Relaxed structures: IrO2

In IrO2, one Ir atom in 16 was replaced by Cu or Te. All runs used one cell of 48 atoms, in which the atoms and the lattice relaxed.

IrO2 (P42/mnm), relaxed in r2SCAN+D3(BJ)-ATM:
{"group": "P4_2/mnm", "cell": {"a": 4.481, "c": 3.159}, "sites": [["Ir", "2a", 0, 0, 0], ["O", "4g", 0.1914, 0.1914, 0.5]]}

Cu substituting for Ir in IrO2 (P42/mnm), 1 in 16, spin-polarized, relaxed in r2SCAN:
{"group": "Fmmm", "cell": {"a": 12.617, "b": 12.674, "c": 12.693}, "sites": [["Cu", "4a", 0, 0, 0], ["Ir", "4b", 0, 0, 0.5], ["Ir", "8c", 0, 0.25, 0.25], ["Ir", "8f", 0.25, 0.25, 0.25], ["Ir", "8g", 0.2484, 0, 0], ["Ir", "16n", 0.1243, 0, 0.2496], ["Ir", "16o", 0.1253, 0.2485, 0], ["O", "8i", 0, 0, 0.1551], ["O", "8i", 0, 0, 0.3461], ["O", "16j", 0.25, 0.25, 0.0956], ["O", "16m", 0, 0.2489, 0.0956], ["O", "16n", 0.2494, 0, 0.1541], ["O", "16o", 0.1252, 0.0961, 0.5], ["O", "16o", 0.1271, 0.097, 0], ["O", "32p", 0.1249, 0.154, 0.2504]]}

Cu substituting for Ir in IrO2 (P42/mnm), 1 in 16, spin-polarized, relaxed in PBEsol (doubtful):
{"group": "Fmmm", "cell": {"a": 12.601, "b": 12.634, "c": 12.644}, "sites": [["Cu", "4a", 0, 0, 0], ["Ir", "4b", 0, 0, 0.5], ["Ir", "8c", 0, 0.25, 0.25], ["Ir", "8f", 0.25, 0.25, 0.25], ["Ir", "8g", 0.249, 0, 0], ["Ir", "16n", 0.1243, 0, 0.2496], ["Ir", "16o", 0.1254, 0.2484, 0], ["O", "8i", 0, 0, 0.1552], ["O", "8i", 0, 0, 0.3459], ["O", "16j", 0.25, 0.25, 0.0955], ["O", "16m", 0, 0.2483, 0.0954], ["O", "16n", 0.2496, 0, 0.1542], ["O", "16o", 0.125, 0.0961, 0.5], ["O", "16o", 0.1283, 0.097, 0], ["O", "32p", 0.1249, 0.1542, 0.2505]]}

Cu substituting for Ir in IrO2 (P42/mnm), 1 in 16, spin-polarized, relaxed in r2SCAN+D3(BJ)-ATM:
{"group": "Fmmm", "cell": {"a": 12.606, "b": 12.655, "c": 12.673}, "sites": [["Cu", "4a", 0, 0, 0], ["Ir", "4b", 0, 0, 0.5], ["Ir", "8c", 0, 0.25, 0.25], ["Ir", "8f", 0.25, 0.25, 0.25], ["Ir", "8g", 0.2484, 0, 0], ["Ir", "16n", 0.1243, 0, 0.2496], ["Ir", "16o", 0.1253, 0.2486, 0], ["O", "8i", 0, 0, 0.155], ["O", "8i", 0, 0, 0.346], ["O", "16j", 0.25, 0.25, 0.0956], ["O", "16m", 0, 0.2489, 0.0956], ["O", "16n", 0.2495, 0, 0.1541], ["O", "16o", 0.1253, 0.0961, 0.5], ["O", "16o", 0.127, 0.0969, 0], ["O", "32p", 0.1249, 0.154, 0.2504]]}

Te substituting for Ir in IrO2 (P42/mnm), 1 in 16, relaxed in r2SCAN:
{"group": "Fmmm", "cell": {"a": 12.658, "b": 12.728, "c": 12.771}, "sites": [["Ir", "4b", 0, 0, 0.5], ["Ir", "8c", 0, 0.25, 0.25], ["Ir", "8f", 0.25, 0.25, 0.25], ["Ir", "8g", 0.2499, 0, 0], ["Ir", "16n", 0.1248, 0, 0.2542], ["Ir", "16o", 0.1263, 0.2487, 0.5], ["O", "8h", 0, 0.1534, 0], ["O", "8h", 0, 0.1542, 0.5], ["O", "16k", 0.25, 0.0959, 0.25], ["O", "16m", 0, 0.0958, 0.2527], ["O", "16n", 0.1233, 0, 0.0966], ["O", "16n", 0.1252, 0, 0.4063], ["O", "16o", 0.2494, 0.1539, 0], ["O", "32p", 0.1251, 0.2498, 0.1542], ["Te", "4a", 0, 0, 0]]}

Te substituting for Ir in IrO2 (P42/mnm), 1 in 16, relaxed in PBEsol:
{"group": "Fmmm", "cell": {"a": 12.67, "b": 12.712, "c": 12.713}, "sites": [["Ir", "4b", 0, 0, 0.5], ["Ir", "8c", 0, 0.25, 0.25], ["Ir", "8f", 0.25, 0.25, 0.25], ["Ir", "8g", 0.2482, 0, 0.5], ["Ir", "16n", 0.126, 0, 0.2522], ["Ir", "16o", 0.1253, 0.2473, 0.5], ["O", "8i", 0, 0, 0.159], ["O", "8i", 0, 0, 0.3466], ["O", "16j", 0.25, 0.25, 0.0958], ["O", "16m", 0, 0.2491, 0.0952], ["O", "16n", 0.2493, 0, 0.1542], ["O", "16o", 0.1241, 0.0944, 0.5], ["O", "16o", 0.1306, 0.0986, 0], ["O", "32p", 0.1251, 0.1544, 0.2507], ["Te", "4a", 0, 0, 0]]}

Te substituting for Ir in IrO2 (P42/mnm), 1 in 16, relaxed in r2SCAN+D3(BJ)-ATM:
{"group": "Fmmm", "cell": {"a": 12.647, "b": 12.708, "c": 12.752}, "sites": [["Ir", "4b", 0, 0, 0.5], ["Ir", "8c", 0, 0.25, 0.25], ["Ir", "8f", 0.25, 0.25, 0.25], ["Ir", "8g", 0.2498, 0, 0], ["Ir", "16n", 0.1248, 0, 0.2542], ["Ir", "16o", 0.1263, 0.2487, 0.5], ["O", "8h", 0, 0.1533, 0], ["O", "8h", 0, 0.1542, 0.5], ["O", "16k", 0.25, 0.0959, 0.25], ["O", "16m", 0, 0.0958, 0.2527], ["O", "16n", 0.1231, 0, 0.0966], ["O", "16n", 0.1252, 0, 0.4063], ["O", "16o", 0.2494, 0.1539, 0], ["O", "32p", 0.1251, 0.2498, 0.1542], ["Te", "4a", 0, 0, 0]]}
